Trigonal SnGe3Pb5C from first principles

This crystal was derived from SnGe3Si6 (R3m; itself made from Si by substitution) by replacing Si by C, then replacing 83.3% of the C by Pb in an ordered pattern.

We optimised the atoms and lattice with plane-wave r2SCAN+rVV10 in our DFT code, keeping the symmetry. We then ran the hybrid HSE06 (our DFT code) on the result. For comparison we relaxed it with rVV10 (our DFT code).

Computing times, on virtual CPUs of a shared AMD EPYC server
Method | k-points | One run
r2SCAN+rVV10 (our DFT code) | 10×10×10 | 3.8 min on 2 CPUs
r2SCAN+rVV10 (VASP) | 10×10×10 | not given
rVV10 (our DFT code) | 10×10×10 | 2.9 min on 2 CPUs
HSE06 (our DFT code) | 10×10×10 | 3.2 min on 16 CPUs
One run is the wall time to compute the 10-atom cell from scratch, at fixed geometry with those k-points, plus any analysis of its bands, orbitals and charges, which differs between methods.

An atom moved by 3.0 Å as the cell relaxed, so its bonds may not be those that it was built with. The cell's proportions changed by 28% as it relaxed. A machine-learned potential finds that this structure, once disturbed, distorts and gains at least 53 meV per atom. The formation energy's elemental references include diamond-cubic C. HSE06 tends to make a metal's bands too wide and its moments too large, so a GGA is often nearer to measurement. The density of states is a broadened average over interpolated bands, and can be 20% or more from the value at the Fermi level itself.

Property | Method and value
Formation energy (eV/atom) | r2SCAN+rVV10 gives 0.501, rVV10 gives 0.464
Volume per atom (Å³) | r2SCAN+rVV10 gives 27.18, rVV10 gives 28.73
Density of states within 0.4 eV of E_F (states/eV per atom) | r2SCAN+rVV10 gives 0.39, HSE06 gives 0.35, rVV10 gives 0.50

It has no band gap in r2SCAN+rVV10, and the states at the Fermi level are mainly Pb p and Ge p. It has none in HSE06 either.

In r2SCAN+rVV10 it is unstable against its elements.

data_SnGe3Pb5C
_symmetry_space_group_name_H-M 'R3m'
_symmetry_Int_Tables_number 160
_cell_length_a 3.616
_cell_length_b 3.616
_cell_length_c 72.028
_cell_angle_alpha 90
_cell_angle_beta 90
_cell_angle_gamma 120
loop_
_atom_site_label
_atom_site_fract_x
_atom_site_fract_y
_atom_site_fract_z
Pb1 0 0 0.069
Pb2 0 0 0.4459
C1 0 0 0.1013
Pb3 0 0 0.8457
Pb4 0 0 0.2638
Pb5 0 0 0.8911
Ge1 0 0 0.4856
Ge2 0 0 0.6535
Ge3 0 0 0.3029
Sn1 0 0 0.6912